Relaxed structures: Ge

The crystal structure of Ge was changed from lonsdaleite to R-3, Ia-3 or P43212. The composition was held, and the atoms and the lattice relaxed within each structure's symmetry.

Ge (Ia-3), relaxed in PBE (GPAW):
{"group": "Ia-3", "cell": {"a": 7.064}, "sites": [["Ge", "16c", 0.1488, 0.1488, 0.1488]]}
